Magnetic moments of Nb9Mn2Ni2Ge (I4/mcm)

The starting structure is that of Nb9Ni4Ge (I4/mcm), with the Ni on one of its sites replaced by Mn.

VASP relaxed the atoms and the lattice in PBE, with PBE PAW potentials (Mn_pv, Ni_pv, Ge_d, Nb_pv), a 520 eV cutoff, Gaussian smearing of 0.1 eV and 5×5×5 k-points along the computed cell's own vectors. The spins are collinear and spin–orbit coupling is left out, so no moment has an orbital part. An atom's moment is the part within a sphere round it, so the atoms' moments needn't add up to the cell's. In a test, such moments on V to Ni lay typically 0.2 to 0.4 μB from measured ordered moments. In a test, a search of spin orders like the one below ended with antiparallel spins for three in four known antiferromagnets, and with parallel ones for seven in eight ferromagnets.

Computing times, on virtual CPUs of a shared Intel Xeon server
Method | k-points | Work | Runs | Total CPU time
PBE (VASP) | 5×5×5 | 1 cell of 28 atoms, relaxed | 4 | 18 h
A total includes any relaxation, mostly from another method's geometry, and further runs for band edges, spin states, other properties or references, whose cells and meshes can differ.

The PBE formation energy is against the pure elements, each relaxed by the same method, and has no fitted corrections. In a test on known compounds, such values lay typically 0.05 eV per atom from measured enthalpies, and over 0.18 in one case of ten. It doesn't show whether the crystal is stable against other compounds.

The crystal is tetragonal (I4/mcm). Its 28-atom cell in JSON:
{"lattice_angstrom": [[0.0, 0.0, -5.1078], [6.6374, -6.6374, -2.5539], [-6.6374, -6.6374, 2.5539]], "species": ["Mn", "Mn", "Mn", "Mn", "Ni", "Ni", "Ni", "Ni", "Ge", "Ge", "Nb", "Nb", "Nb", "Nb", "Nb", "Nb", "Nb", "Nb", "Nb", "Nb", "Nb", "Nb", "Nb", "Nb", "Nb", "Nb", "Nb", "Nb"], "fractional": [[0.8656, 0.5, 0.2311], [0.1344, 0.5, 0.7689], [0.6344, 0.2311, 0.5], [0.3656, 0.7689, 0.5], [0.5, 0.0, 0.5], [0.0, 0.0, 0.5], [0.5, 0.5, 0.0], [0.0, 0.5, 0.0], [0.75, 0.0, 0.0], [0.25, 0.0, 0.0], [0.25, 0.5, 0.5], [0.75, 0.5, 0.5], [0.2057, 0.2271, 0.6384], [0.7943, 0.7729, 0.3616], [0.2943, 0.6384, 0.2271], [0.7057, 0.3616, 0.7729], [0.4328, 0.3616, 0.2271], [0.5672, 0.6384, 0.7729], [0.9328, 0.7729, 0.6384], [0.0672, 0.2271, 0.3616], [0.415, 0.922, 0.7521], [0.585, 0.078, 0.2479], [0.085, 0.7521, 0.922], [0.915, 0.2479, 0.078], [0.337, 0.2479, 0.922], [0.663, 0.7521, 0.078], [0.837, 0.078, 0.7521], [0.163, 0.922, 0.2479]]}

Spin moments in μB, in the same order of atoms:
PBE: 2.03 2.03 2.03 2.03 0.25 0.25 0.25 0.25 0.00 0.00 −0.17 −0.17 −0.12 −0.12 −0.12 −0.12 −0.12 −0.12 −0.12 −0.12 −0.01 −0.01 −0.01 −0.01 −0.01 −0.01 −0.01 −0.01

Net spin moment of the 28-atom cell: PBE gives 7.73 μB
Formation energy: PBE gives −0.152 eV/atom
Volume: PBE gives 16.07 Å³ per atom

In PBE the state given has parallel spins, and no gap or one of under 0.1 eV. Its spins started with sizes of 4 μB on Mn and 1.5 μB on Ni. The crystal was first relaxed from a start with parallel spins, and two other patterns of signs were then tried at that geometry. The first state is the one given. The nearest other had antiparallel spins that cancel, and lay within 1 meV per atom of Mn of it, above or below. So small a difference leaves the true order open. The relaxation kept the symmetry of the atoms and their starting spins. Any distortions of under 0.02 Å were then averaged out.